Orthorhombic MoRu2Cu from first principles

MoRu2Cu was modelled from MoRu2Ir (Pmm2; itself made from Ru by substitution) by replacing Ir by Cu.

How was it computed?
The geometry is from PBE (VASP, 500 eV cutoff) under symmetry constraints.

Computing times, on virtual CPUs of a shared server
Method | k-points | One run
PBE (VASP) | 14×9×8 | 2.9 min on 1 CPU
r2SCAN (VASP) | 14×9×8 | 8 min on 2 CPUs
One run is the wall time to compute the 4-atom cell from scratch, at fixed geometry with those k-points, plus any analysis of its bands, orbitals and charges, which differs between methods.

The density of states is a broadened average over interpolated bands, and can be 20% or more from the value at the Fermi level itself. The Fermi velocity is from interpolated bands, which at times puts it 10 to 20% too low.

What does the calculation predict?
Property | PBE
Formation energy (eV/atom) | 0.173
Volume per atom (Å³) | 13.95
Density of states at E_F (states/eV per atom) | 0.90
Mean Fermi velocity (10⁵ m/s) | 3.2

It has no band gap in PBE, and the states at the Fermi level are mainly Ru d and Mo d. Local-orbital vdW-DF2 in the program SIESTA disagrees on the volume per atom, giving 15.07 Å³. The machine-learned potential SevenNet-0 has no result, as it relaxes the crystal to another structure.

What is known of its stability?
In PBE it is unstable against its elements.

Where are the atoms?
The crystal is orthorhombic (Pmm2). Its primitive cell in POSCAR format:
MoRu2Cu
1.0
2.7954 0 0
0 4.3095 0
0 0 4.6308
Mo Ru Cu
1 2 1
Direct
0 0 0.3358
0.5 0 0.8169
0.5 0.5 0.1697
0 0.5 0.6776